Crystal record: Ba2Sr2SiGe (P-4m2)

This crystal was built from BaSrSi (F-43m) by replacing 50% of the Si by Ge in an ordered pattern.

How was it computed?
The geometry is from r2SCAN (VASP, 520 eV cutoff) under symmetry constraints. Single-point runs followed with PBEsol+SOC (GPAW). Values from the hybrid HSE06 (VASP) and PBEsol (VASP) follow a separate relaxation.

Computing times, on virtual CPUs of a shared Intel Xeon server
Method | k-points | One run
r2SCAN (VASP) | 5×5×4 | not given
r2SCAN (GPAW) | 5×5×4 | 2.7 min on 4 CPUs
PBEsol (VASP) | 5×5×4 | not given
PBEsol+SOC (GPAW) | 5×5×4 | 1.9 min on 2 CPUs
r2SCAN+SOC (VASP) | 5×5×4 | not given
HSE12s (VASP) | 3×3×2 | not given
HSE06 (VASP) | 3×3×2 | not given
One run is the wall time to compute the 6-atom cell from scratch, at fixed geometry with those k-points, plus any analysis of its bands, orbitals and charges, which differs between methods. Semilocal runs correct the energies, forces and stresses of HSE12s (VASP) and HSE06 (VASP) for a coarse k-mesh, and a single run's time leaves them out.

The HSE06 k-mesh is coarse, which can put its gap about 0.05 eV off.

What does the calculation predict?
Property | r2SCAN | HSE06 | PBEsol | PBEsol+SOC
Band gap (eV) | 0.31 | 0.54 | 0.02 | 0.06
Formation energy (eV/atom) | −0.515 | −0.451 | −0.402 | n/a
Volume per atom (Å³) | 40.32 | 40.44 | 38.62 | n/a
Bulk modulus (GPa) | 26 | n/a | 25 | n/a
Shear modulus (GPa) | 14 | n/a | 12 | n/a
Debye temperature from elasticity (K) | 185 | n/a | 174 | n/a
Highest TO phonon at Γ (cm⁻¹) | n/a | n/a | 190 | n/a

In r2SCAN the gap is direct; the valence edge is mainly Ge p; the conduction edge is mainly Sr d and Ba d. AK13 in the program VASP disagrees on the band gap, giving 1.43 eV.

What is known of its stability?
At 0 K, PBEsol finds no imaginary vibration at the zone centre.

Where are the atoms?
data_Ba2Sr2SiGe
_symmetry_space_group_name_H-M 'P-4m2'
_symmetry_Int_Tables_number 115
_cell_length_a 5.551
_cell_length_b 5.551
_cell_length_c 7.849
_cell_angle_alpha 90
_cell_angle_beta 90
_cell_angle_gamma 90
loop_
_atom_site_label
_atom_site_fract_x
_atom_site_fract_y
_atom_site_fract_z
Ge1 0.5 0.5 0.5
Si1 0 0 0
Sr1 0.5 0 0.248
Ba1 0 0.5 0.2509